Relaxed structures: Cu2InGaO4

A uniaxial stress strained Cu2InGaO4 along [001]. Positive strain is tensile. Indices refer to the conventional cell of the ordered crystal (Pmma). The atoms and the rest of the lattice relaxed, so that the only stress is the imposed one.

Cu2InGaO4 (Pmma), +1.5% uniaxial strain along [001], relaxed in PBE (VASP):
{"group": "Pmma", "cell": {"a": 11.591, "b": 3.171, "c": 5.639}, "sites": [["Cu", "2e", 0.25, 0, 0.7028], ["Cu", "2f", 0.25, 0.5, 0.1381], ["Ga", "2a", 0, 0, 0], ["In", "2d", 0, 0.5, 0.5], ["O", "4i", 0.0895, 0, 0.6913], ["O", "4j", 0.0892, 0.5, 0.1486]]}

Cu2InGaO4 (Pmma), +3% uniaxial strain along [001], relaxed in PBE (VASP):
{"group": "Pmma", "cell": {"a": 11.562, "b": 3.157, "c": 5.722}, "sites": [["Cu", "2e", 0.25, 0, 0.7023], ["Cu", "2f", 0.25, 0.5, 0.1366], ["Ga", "2a", 0, 0, 0], ["In", "2d", 0, 0.5, 0.5], ["O", "4i", 0.0892, 0, 0.6912], ["O", "4j", 0.0889, 0.5, 0.1482]]}

Cu2InGaO4 (Pmma), +4.5% uniaxial strain along [001], relaxed in PBE (VASP):
{"group": "Pmma", "cell": {"a": 11.533, "b": 3.144, "c": 5.806}, "sites": [["Cu", "2e", 0.25, 0, 0.7015], ["Cu", "2f", 0.25, 0.5, 0.135], ["Ga", "2a", 0, 0, 0], ["In", "2d", 0, 0.5, 0.5], ["O", "4i", 0.0888, 0, 0.6908], ["O", "4j", 0.0886, 0.5, 0.1474]]}

Cu2InGaO4 (Pmma), +4.5% uniaxial strain along [001], other dimensions held, relaxed in PBE (VASP):
{"group": "Pmma", "cell": {"a": 11.622, "b": 3.186, "c": 5.806}, "sites": [["Cu", "2e", 0.25, 0, 0.7021], ["Cu", "2f", 0.25, 0.5, 0.1346], ["Ga", "2a", 0, 0, 0], ["In", "2d", 0, 0.5, 0.5], ["O", "4i", 0.0888, 0, 0.6902], ["O", "4j", 0.0887, 0.5, 0.1472]]}
